Relaxed structures: Ba4CaInAl5

One point defect at a time was put into Ba4CaInAl5: In-on-Ca antisite; Ba vacancy (14-fold site). The perfect cell has 44 atoms. Its lattice was held, and the atoms relaxed.

Ba4CaInAl5 (P-6m2), relaxed in r2SCAN+SOC:
{"group": "P-6m2", "cell": {"a": 6.04, "c": 10.908}, "sites": [["Al", "2h", "1/3", "2/3", 0.3196], ["Al", "3k", 0.1549, 0.3098, 0.5], ["Ba", "2g", 0, 0, 0.1947], ["Ba", "2i", "2/3", "1/3", 0.3265], ["Ca", "1c", "1/3", "2/3", 0], ["In", "1e", "2/3", "1/3", 0]]}

A neutral In-on-Ca antisite in Ba4CaInAl5 (P-6m2), 44-atom cell, relaxed in r2SCAN:
{"group": "P-6m2", "cell": {"a": 12.082, "c": 10.91}, "sites": [["Al", "2h", "1/3", "2/3", 0.3497], ["Al", "3k", 0.2333, 0.4666, 0.5], ["Al", "3k", 0.5093, 0.2547, 0.5], ["Al", "6m", 0.0042, 0.2471, 0.5], ["Al", "6n", 0.3352, 0.1676, 0.3136], ["Ba", "2g", 0, 0, 0.3212], ["Ba", "2i", "2/3", "1/3", 0.1999], ["Ba", "6n", 0.0009, 0.5005, 0.3304], ["Ba", "6n", 0.1726, 0.3453, 0.1887], ["Ca", "3j", 0.3256, 0.1628, 0], ["In", "1a", 0, 0, 0], ["In", "1c", "1/3", "2/3", 0], ["In", "3j", 0.0113, 0.5056, 0]]}

A neutral In-on-Ca antisite in Ba4CaInAl5 (P-6m2), 44-atom cell, relaxed in PBEsol:
{"group": "P-6m2", "cell": {"a": 11.862, "c": 10.75}, "sites": [["Al", "2g", 0, 0, 0.3199], ["Al", "3k", 0.1753, 0.5877, 0.5], ["Al", "3k", 0.1823, 0.0911, 0.5], ["Al", "6m", 0.4144, 0.0892, 0.5], ["Al", "6n", 0.0002, 0.5001, 0.3101], ["Ba", "2h", "1/3", "2/3", 0.1997], ["Ba", "2i", "2/3", "1/3", 0.3242], ["Ba", "6n", 0.1672, 0.3343, 0.3294], ["Ba", "6n", 0.3232, 0.1616, 0.1906], ["Ca", "3j", 0.5029, 0.0059, 0], ["In", "1a", 0, 0, 0], ["In", "1e", "2/3", "1/3", 0], ["In", "3j", 0.1617, 0.3233, 0]]}

A neutral In-on-Ca antisite in Ba4CaInAl5 (P-6m2), 44-atom cell, relaxed in r2SCAN+SOC:
{"group": "P-6m2", "cell": {"a": 12.079, "c": 10.908}, "sites": [["Al", "2i", "2/3", "1/3", 0.3497], ["Al", "3k", 0.0787, 0.1575, 0.5], ["Al", "3k", 0.5666, 0.1331, 0.5], ["Al", "6m", 0.0863, 0.4237, 0.5], ["Al", "6n", 0.1657, 0.3315, 0.3135], ["Ba", "2g", 0, 0, 0.1998], ["Ba", "2h", "1/3", "2/3", 0.3212], ["Ba", "6n", 0.3342, 0.1671, 0.3304], ["Ba", "6n", 0.506, 0.012, 0.1886], ["Ca", "3j", 0.1705, 0.341, 0], ["In", "1c", "1/3", "2/3", 0], ["In", "1e", "2/3", "1/3", 0], ["In", "3j", 0.3446, 0.1723, 0]]}

A neutral Ba vacancy (14-fold site) in Ba4CaInAl5 (P-6m2), 44-atom cell, relaxed in r2SCAN:
{"group": "P3m1", "cell": {"a": 12.082, "c": 10.91}, "sites": [["Al", "1a", 0, 0, 0.3219], ["Al", "1a", 0, 0, 0.6752], ["Al", "3d", 0.0002, 0.5001, 0.3207], ["Al", "3d", 0.0014, 0.5007, 0.675], ["Al", "3d", 0.1801, 0.59, 0.4994], ["Al", "3d", 0.1805, 0.0902, 0.4999], ["Al", "6e", 0.4082, 0.0871, 0.4986], ["Ba", "1b", "1/3", "2/3", 0.1999], ["Ba", "1b", "1/3", "2/3", 0.8024], ["Ba", "1c", "2/3", "1/3", 0.3552], ["Ba", "3d", 0.1642, 0.3283, 0.6803], ["Ba", "3d", 0.1664, 0.3327, 0.3273], ["Ba", "3d", 0.3354, 0.1677, 0.1894], ["Ba", "3d", 0.3816, 0.1908, 0.7937], ["Ca", "1a", 0, 0, 0.9863], ["Ca", "3d", 0.0075, 0.5037, 0.0036], ["In", "1c", "2/3", "1/3", 0.011], ["In", "3d", 0.1679, 0.3358, 0.0049]]}

A neutral Ba vacancy (14-fold site) in Ba4CaInAl5 (P-6m2), 44-atom cell, relaxed in PBEsol:
{"group": "P3m1", "cell": {"a": 11.862, "c": 10.75}, "sites": [["Al", "1a", 0, 0, 0.3119], ["Al", "1a", 0, 0, 0.6855], ["Al", "3d", 0.0012, 0.5006, 0.6839], ["Al", "3d", 0.1766, 0.0883, 0.5], ["Al", "3d", 0.1773, 0.5886, 0.4995], ["Al", "3d", 0.5001, 0.0003, 0.3128], ["Al", "6e", 0.4094, 0.0858, 0.499], ["Ba", "1b", "1/3", "2/3", 0.1989], ["Ba", "1b", "1/3", "2/3", 0.8039], ["Ba", "1c", "2/3", "1/3", 0.3513], ["Ba", "3d", 0.1647, 0.3294, 0.6794], ["Ba", "3d", 0.1665, 0.3329, 0.3264], ["Ba", "3d", 0.3344, 0.1672, 0.1921], ["Ba", "3d", 0.3736, 0.1868, 0.7936], ["Ca", "1a", 0, 0, 0.9895], ["Ca", "3d", 0.0049, 0.5024, 0.0022], ["In", "1c", "2/3", "1/3", 0.0091], ["In", "3d", 0.1674, 0.3349, 0.0043]]}

A neutral Ba vacancy (14-fold site) in Ba4CaInAl5 (P-6m2), 44-atom cell, relaxed in r2SCAN+SOC:
{"group": "P3m1", "cell": {"a": 12.079, "c": 10.908}, "sites": [["Al", "1a", 0, 0, 0.322], ["Al", "1a", 0, 0, 0.6752], ["Al", "3d", 0.0002, 0.5001, 0.3205], ["Al", "3d", 0.0015, 0.5007, 0.6753], ["Al", "3d", 0.18, 0.59, 0.4994], ["Al", "3d", 0.1806, 0.0903, 0.4999], ["Al", "6e", 0.4085, 0.0871, 0.4986], ["Ba", "1b", "1/3", "2/3", 0.1997], ["Ba", "1b", "1/3", "2/3", 0.8025], ["Ba", "1c", "2/3", "1/3", 0.3549], ["Ba", "3d", 0.1641, 0.3283, 0.6803], ["Ba", "3d", 0.1664, 0.3327, 0.3274], ["Ba", "3d", 0.3353, 0.1677, 0.1895], ["Ba", "3d", 0.3816, 0.1908, 0.7936], ["Ca", "1a", 0, 0, 0.9863], ["Ca", "3d", 0.0074, 0.5037, 0.0036], ["In", "1c", "2/3", "1/3", 0.0109], ["In", "3d", 0.1679, 0.3358, 0.005]]}
